Relaxed structures: In4Ga4As3Sb5

One point defect at a time was put into In4Ga4As3Sb5: As vacancy (site 2 of 3); Sb vacancy (site 5 of 5); As interstitial. The perfect cell has 32 atoms. Its lattice was held, and the atoms relaxed.

In4Ga4As3Sb5 (Pmm2), relaxed in r2SCAN+D3(BJ):
{"group": "Pmm2", "cell": {"a": 4.333, "b": 4.348, "c": 24.663}, "sites": [["As", "1b", 0, 0.5, 0.7011], ["As", "1c", 0.5, 0, 0.0513], ["As", "1c", 0.5, 0, 0.8057], ["Ga", "1a", 0, 0, 0.2444], ["Ga", "1a", 0, 0, 0.5079], ["Ga", "1a", 0, 0, 0.7533], ["Ga", "1a", 0, 0, 0.9981], ["In", "1d", 0.5, 0.5, 0.1126], ["In", "1d", 0.5, 0.5, 0.3761], ["In", "1d", 0.5, 0.5, 0.6396], ["In", "1d", 0.5, 0.5, 0.8668], ["Sb", "1b", 0, 0.5, 0.1836], ["Sb", "1b", 0, 0.5, 0.4469], ["Sb", "1b", 0, 0.5, 0.9375], ["Sb", "1c", 0.5, 0, 0.3059], ["Sb", "1c", 0.5, 0, 0.5692]]}

A neutral As vacancy (site 2 of 3) in In4Ga4As3Sb5 (Pmm2), 32-atom cell, relaxed in r2SCAN:
31
Lattice="4.3731 4.3573 0 -4.3731 4.3573 0 0 -4.3573 24.7669" pbc="T T T"
As 0 2.179 1.215
As 0 6.536 1.215
In -2.187 2.188 2.777
In 2.187 2.169 2.777
Sb 2.187 4.357 4.542
Sb -2.187 4.357 4.573
Ga -0.018 0 6.101
Ga 0.018 4.357 6.101
Sb 0 2.179 7.651
Sb 0 6.536 7.651
In 2.187 2.109 9.428
In -2.187 2.248 9.428
Sb 2.187 4.357 11.109
Sb -2.187 4.357 11.307
Ga -0.113 0 12.758
Ga 0.113 4.357 12.758
Sb 0 -2.179 14.302
Sb 0 2.179 14.302
In 2.187 1.667 16.098
In -2.187 2.69 16.098
As -2.187 0 17.014
Ga -0.208 0 18.453
Ga 0.208 4.357 18.453
As 0 -2.179 19.738
As 0 2.179 19.738
In -2.187 2.179 21.314
In 2.187 2.179 21.314
Sb -2.187 0 23.091
Sb 2.187 0 23.094
Ga 0.002 0 24.638
Ga -0.002 4.357 24.638

A neutral As vacancy (site 2 of 3) in In4Ga4As3Sb5 (Pmm2), 32-atom cell, relaxed in PBEsol:
31
Lattice="4.3572 4.3434 0 -4.3572 4.3434 0 0 -4.3434 24.6322" pbc="T T T"
As 0 2.172 1.182
As 0 6.515 1.182
In -2.179 2.185 2.745
In 2.179 2.158 2.745
Sb 2.179 4.343 4.52
Sb -2.179 4.343 4.558
Ga -0.022 0 6.086
Ga 0.022 4.343 6.086
Sb 0 2.172 7.649
Sb 0 6.515 7.649
In 2.179 2.087 9.43
In -2.179 2.256 9.43
Sb 2.179 4.343 11.099
Sb -2.179 4.343 11.333
Ga -0.129 0 12.775
Ga 0.129 4.343 12.775
Sb 0 -2.172 14.322
Sb 0 2.172 14.322
In 2.179 1.602 16.14
In -2.179 2.742 16.14
As -2.179 0 16.804
Ga -0.169 0 18.227
Ga 0.169 4.343 18.227
As 0 -2.172 19.545
As 0 2.172 19.545
In -2.179 2.162 21.118
In 2.179 2.182 21.118
Sb -2.179 0 22.913
Sb 2.179 0 22.9
Ga 0.007 0 24.457
Ga -0.007 4.343 24.457

A neutral As vacancy (site 2 of 3) in In4Ga4As3Sb5 (Pmm2), 32-atom cell, relaxed in r2SCAN+D3(BJ):
31
Lattice="4.3479 4.333 0 -4.3479 4.333 0 0 -4.333 24.6629" pbc="T T T"
As 0 2.166 1.198
As 0 6.499 1.198
In -2.174 2.178 2.759
In 2.174 2.155 2.759
Sb 2.174 4.333 4.522
Sb -2.174 4.333 4.557
Ga -0.02 0 6.082
Ga 0.02 4.333 6.082
Sb 0 2.166 7.632
Sb 0 6.499 7.632
In 2.174 2.092 9.409
In -2.174 2.241 9.409
Sb 2.174 4.333 11.084
Sb -2.174 4.333 11.295
Ga -0.119 0 12.739
Ga 0.119 4.333 12.739
Sb 0 -2.166 14.281
Sb 0 2.166 14.281
In 2.174 1.638 16.083
In -2.174 2.695 16.083
As -2.174 0 16.919
Ga -0.171 0 18.32
Ga 0.171 4.333 18.32
As 0 -2.166 19.619
As 0 2.166 19.619
In -2.174 2.16 21.192
In 2.174 2.173 21.192
Sb -2.174 0 22.976
Sb 2.174 0 22.969
Ga 0.005 0 24.516
Ga -0.005 4.333 24.516

A neutral Sb vacancy (site 5 of 5) in In4Ga4As3Sb5 (Pmm2), 32-atom cell, relaxed in r2SCAN:
31
Lattice="4.3731 4.3573 0 -4.3731 4.3573 0 0 -4.3573 24.7669" pbc="T T T"
Ga -3.828 4.208 0.273
As 0.16 6.31 1.089
As 0.103 2.081 1.16
In -2.083 2.083 2.73
In 2.334 2.08 2.677
Sb -2.123 4.281 4.474
Sb 2.251 4.253 4.476
Ga 0.052 -0.066 6.009
Ga 0.051 4.279 6.01
Sb 0.019 6.472 7.54
Sb 0.008 2.114 7.551
In -2.189 2.157 9.317
In 2.193 2.153 9.304
Sb -2.247 4.346 11.079
Sb 2.126 4.336 11.074
Ga -0.076 0.009 12.61
Ga -0.07 4.36 12.609
Sb -0.102 -2.166 14.141
Sb -0.118 2.193 14.149
In 2.069 2.227 15.893
In -2.313 2.253 15.921
As -2.346 0.054 17.436
As 2.021 0.082 17.471
Ga -0.199 0.075 18.777
Ga -0.15 4.416 18.751
As -0.074 -2.123 20.09
As -0.355 2.282 20.14
In 1.979 2.489 21.254
In 1.894 -1.584 21.964
Sb -2.042 0.125 23.172
Ga 0.467 -0.253 24.263

A neutral Sb vacancy (site 5 of 5) in In4Ga4As3Sb5 (Pmm2), 32-atom cell, relaxed in PBEsol:
31
Lattice="4.3572 4.3434 0 -4.3572 4.3434 0 0 -4.3434 24.6322" pbc="T T T"
Ga -3.79 4.19 0.276
As 0.108 2.091 1.136
As 0.169 6.259 1.056
In 2.334 2.064 2.637
In -2.074 2.082 2.697
Sb 2.257 4.235 4.426
Sb -2.112 4.267 4.436
Ga 0.056 -0.066 5.968
Ga 0.064 4.262 5.958
Sb 0.011 2.107 7.504
Sb 0.025 6.446 7.489
In 2.191 2.144 9.246
In -2.178 2.153 9.264
Sb -2.243 4.333 11.019
Sb 2.115 4.321 11.008
Ga -0.081 0.011 12.546
Ga -0.07 4.346 12.544
Sb -0.107 -2.159 14.072
Sb -0.128 2.187 14.083
In 2.055 2.217 15.816
In -2.314 2.254 15.851
As -2.347 0.053 17.351
As 2.003 0.087 17.401
Ga -0.215 0.07 18.699
Ga -0.152 4.393 18.667
As -0.071 -2.124 20.002
As -0.386 2.272 20.059
In 1.958 2.487 21.141
In 1.871 -1.56 21.87
Sb -2.01 0.146 23.036
Ga 0.479 -0.253 24.113

A neutral Sb vacancy (site 5 of 5) in In4Ga4As3Sb5 (Pmm2), 32-atom cell, relaxed in r2SCAN+D3(BJ):
31
Lattice="4.3479 4.333 0 -4.3479 4.333 0 0 -4.333 24.6629" pbc="T T T"
Ga -3.82 4.198 0.247
As 0.089 2.087 1.131
As 0.148 6.283 1.067
In 2.307 2.076 2.648
In -2.08 2.082 2.705
Sb 2.23 4.236 4.444
Sb -2.119 4.266 4.445
Ga 0.044 -0.061 5.975
Ga 0.045 4.26 5.976
Sb 0.004 2.106 7.513
Sb 0.016 6.44 7.502
In -2.178 2.148 9.277
In 2.178 2.142 9.262
Sb -2.234 4.323 11.036
Sb 2.113 4.312 11.028
Ga -0.076 0.006 12.561
Ga -0.067 4.334 12.561
Sb -0.097 -2.157 14.089
Sb -0.114 2.177 14.096
In 2.062 2.2 15.836
In -2.294 2.239 15.866
As -2.325 0.044 17.368
As 2.017 0.073 17.421
Ga -0.2 0.061 18.714
Ga -0.129 4.38 18.688
As -0.06 -2.124 20.025
As -0.346 2.256 20.067
In 1.976 2.412 21.205
In 1.901 -1.547 21.875
Sb -2.031 0.132 23.057
Ga 0.467 -0.224 24.15

A neutral As interstitial in In4Ga4As3Sb5 (Pmm2), 32-atom cell, relaxed in r2SCAN:
33
Lattice="4.3731 4.3573 0 -4.3731 4.3573 0 0 -4.3573 24.7669" pbc="T T T"
As -0.084 2.17 1.21
As -0.084 6.527 1.21
In -2.275 2.151 2.707
In 2.098 2.188 2.707
Sb -2.316 4.348 4.404
Sb 2.057 4.348 4.461
Ga -0.103 -0.009 5.921
Ga -0.168 4.348 5.923
Sb -0.192 2.169 7.434
Sb -0.192 6.528 7.434
In -2.409 2.026 9.29
In 1.964 2.313 9.29
As 0.763 -0.009 10.358
Sb -0.95 4.348 10.448
Sb 2.129 4.348 11.291
Ga 0.03 -0.009 12.655
Ga -0.046 4.348 12.857
Sb 0.049 -2.14 14.218
Sb 0.049 2.122 14.218
In -2.142 2.148 15.953
In 2.231 2.191 15.953
As 2.199 -0.009 17.429
As -2.195 -0.009 17.465
Ga 0.003 -0.009 18.712
Ga -0.015 4.348 18.726
As -0.014 -2.185 19.99
As -0.014 2.167 19.99
In -2.205 2.169 21.484
In 2.168 2.17 21.484
Sb -2.254 -0.009 23.201
Sb 2.122 -0.009 23.205
Ga -0.077 -0.009 24.683
Ga 4.304 -0.009 24.685

A neutral As interstitial in In4Ga4As3Sb5 (Pmm2), 32-atom cell, relaxed in PBEsol:
33
Lattice="4.3572 4.3434 0 -4.3572 4.3434 0 0 -4.3434 24.6322" pbc="T T T"
As -0.085 2.162 1.214
As -0.085 6.507 1.214
In -2.268 2.138 2.707
In 2.09 2.187 2.707
Sb -2.305 4.334 4.39
Sb 2.044 4.334 4.464
Ga -0.095 -0.009 5.903
Ga -0.178 4.334 5.922
Sb -0.207 2.156 7.424
Sb -0.207 6.513 7.424
In -2.419 1.98 9.278
In 1.939 2.345 9.278
As 0.729 -0.009 10.226
Sb -0.911 4.334 10.285
Sb 2.143 4.334 11.297
Ga 0.126 -0.009 12.567
Ga -0.11 4.334 12.745
Sb 0.049 -2.138 14.121
Sb 0.049 2.12 14.121
In -2.135 2.122 15.851
In 2.222 2.203 15.851
As 2.192 -0.009 17.304
As -2.184 -0.009 17.377
Ga 0.016 -0.009 18.602
Ga -0.022 4.334 18.616
As -0.011 -2.178 19.878
As -0.011 2.16 19.878
In -2.193 2.16 21.367
In 2.164 2.165 21.367
Sb -2.245 -0.009 23.078
Sb 2.114 -0.009 23.081
Ga -0.077 -0.009 24.558
Ga 4.289 -0.009 24.559

A neutral As interstitial in In4Ga4As3Sb5 (Pmm2), 32-atom cell, relaxed in r2SCAN+D3(BJ):
33
Lattice="4.3479 4.333 0 -4.3479 4.333 0 0 -4.333 24.6629" pbc="T T T"
As -0.083 2.157 1.204
As -0.083 6.49 1.204
In -2.261 2.136 2.697
In 2.087 2.179 2.697
Sb -2.3 4.324 4.385
Sb 2.044 4.324 4.45
Ga -0.097 -0.009 5.897
Ga -0.17 4.324 5.905
Sb -0.198 2.155 7.406
Sb -0.198 6.493 7.406
In -2.403 2.001 9.26
In 1.945 2.313 9.26
As 0.743 -0.009 10.295
Sb -0.943 4.324 10.39
Sb 2.113 4.324 11.267
Ga 0.053 -0.009 12.596
Ga -0.072 4.324 12.803
Sb 0.052 -2.126 14.154
Sb 0.052 2.107 14.154
In -2.126 2.13 15.884
In 2.222 2.185 15.884
As 2.189 -0.009 17.35
As -2.181 -0.009 17.398
Ga 0.009 -0.009 18.631
Ga -0.015 4.324 18.646
As -0.011 -2.172 19.903
As -0.011 2.154 19.903
In -2.189 2.157 21.392
In 2.159 2.158 21.392
Sb -2.239 -0.009 23.103
Sb 2.111 -0.009 23.108
Ga -0.076 -0.009 24.581
Ga 4.281 -0.009 24.583
